Orthorhombic Zr3WSi2 from first principles

Zr3WSi2 was derived from Ta3WSi2 (Fmm2; itself made from Ta2Si by substitution) by replacing Ta by Zr.

How was it computed?
The geometry is from r2SCAN (our DFT code, 500 eV cutoff) under symmetry constraints. Values from the hybrid HSE06 (our DFT code) follow a separate relaxation.

Computing times, on virtual CPUs of a shared AMD EPYC server
Method | k-points | One run
r2SCAN (our DFT code) | 9×9×9 | 1.7 min on 1 CPU
TM (VASP) | 9×9×9 | not given
r2SCAN+SOC (our DFT code) | 9×9×9 | 2.1 min on 2 CPUs
HSE12s (our DFT code) | 7×7×7 | 96 s on 4 CPUs
HSE06 (our DFT code) | 7×7×7 | 79 s on 4 CPUs
One run is the wall time to compute the 6-atom cell from scratch, at fixed geometry with those k-points, plus any analysis of its bands, orbitals and charges, which differs between methods.

The plasma energy is the unscreened one, from the bands' slopes on the Fermi surface, which was sampled on a fine grid of its own, and not on the k-mesh. It is not the plasmon's energy, which is shifted by transitions between bands. Among metals that have been measured, Drude fits to optical data mostly come within 10% of such values for simple and noble metals. They are up to about 40% lower for transition metals and their compounds, and lower still for strongly correlated ones. The mean over directions is a root mean square. Spin-orbit coupling can matter with W: in tests on metals with 5d elements, it lowered the plasma energy by 5% typically and 17% at most. The resistivity is only the part that phonons cause in a perfect, ordered crystal, by the Boltzmann equation with harmonic phonons and no thermal expansion. In tests, half of 74 compounds measured 1.1 to 2 times r2SCAN's value, or 1.2 to 2.1 times PBEsol's, in part from their defects. A quarter measured more, carbides often several times as much, and a few about a third less than was computed. Spin-orbit coupling is left out, and can matter with W: in tests with Ta, W, Re, Ir and Pt, leaving it out put the resistivity 4 to 36% low. The mean over directions is the inverse of the mean conductivity, and is near a polycrystal's value. HSE06 tends to make a metal's bands too wide and its moments too large, so a GGA is often nearer to measurement.

What does the calculation predict?
Property | Method and value
Formation energy (eV/atom) | r2SCAN gives −0.629, HSE06 gives −0.654
Volume per atom (Å³) | r2SCAN gives 17.75, HSE06 gives 17.63
Resistivity from phonons at 300 K (mean over directions), in μΩ cm | r2SCAN gives 35.3
Drude plasma energy (mean over directions), in eV | r2SCAN gives 3.70

It has no band gap in r2SCAN, and the states at the Fermi level are mainly Zr d and W d. It has none in HSE12s or HSE06 either.

What is known of its stability?
At 0 K, r2SCAN finds no imaginary vibration in a supercell of 48 atoms.

Where are the atoms?
The crystal is orthorhombic, Fmm2 (No. 42), with a = 5.214 Å, b = 8.861 Å, c = 9.222 Å. Its sites are Si 8b (1/4, 1/4, 0.253); Zr 8c (0, 0.160, 1/2), 4a (0, 0, 0.156); W 4a (0, 0, 0.838).